Crystal record: Pb4SSe2Te (P3m1)

Pb4SSe2Te was modelled from Cd4SSe2Te (P3m1; itself made from CdSe by substitution) by replacing Cd by Hg, then replacing Hg by Pb.

Structure relaxed by PBEsol in our DFT code. Also run on that structure: the hybrid HSE03 (our DFT code).

Computing times, on virtual CPUs of a shared Intel Xeon (Granite Rapids) server
Method | k-points | One run
PBEsol (our DFT code) | 9×9×3 | 3.6 min on 1 CPU
r2SCAN (our DFT code) | 9×9×3 | 2.6 min on 1 CPU
HSE03 (our DFT code) | 5×5×2 | 4.1 min on 2 CPUs
One run is the wall time to compute the 8-atom cell from scratch, at fixed geometry with those k-points, plus any analysis of its bands, orbitals and charges, which differs between methods.

The cell's proportions changed by 36% as it relaxed. A machine-learned potential finds that this structure, once disturbed, distorts and gains at least 77 meV per atom. The HSE03 k-mesh misses a band edge, which was reached by a step of 0.27 eV along the PBEsol bands. Spin-orbit coupling is left out of the properties listed below, though the crystal holds Pb and Te. The formation energy's elemental references include the S8 molecule.

data_Pb4SSe2Te
_symmetry_space_group_name_H-M 'P3m1'
_symmetry_Int_Tables_number 156
_cell_length_a 5.171
_cell_length_b 5.171
_cell_length_c 12.462
_cell_angle_alpha 90
_cell_angle_beta 90
_cell_angle_gamma 120
loop_
_atom_site_label
_atom_site_fract_x
_atom_site_fract_y
_atom_site_fract_z
S1 0.3333 0.6667 0.469
Se1 0.3333 0.6667 0.9582
Se2 0 0 0.7118
Pb1 0.3333 0.6667 0.243
Pb2 0 0 0.4766
Pb3 0.3333 0.6667 0.722
Pb4 0 0 0.9599
Te1 0 0 0.2112

Band gap (eV): PBEsol gives 0.90, HSE03 gives 1.27
Formation energy (eV/atom): PBEsol gives −0.342
Volume per atom (Å³): PBEsol gives 36.08

In PBEsol the gap is nearly direct; the valence edge is mainly Te p and Pb s; the conduction edge is mainly Pb p. r2SCAN in our DFT code disagrees on the formation energy, giving −0.488 eV/atom. Local-orbital PBE in the program CP2K disagrees on the volume per atom, giving 39.00 Å³.

The polar vibrations of monochalcogenides of Ge, Sn or Pb are sensitive to the pseudopotential, the basis and, with a narrow gap or none, the k-mesh. Under one functional, two programs can differ on them by tens of cm⁻¹, and even on whether the cell is stable, so a difference between methods needn't come from the functional. At 0 K, PBEsol finds almost no stiffness against one strain.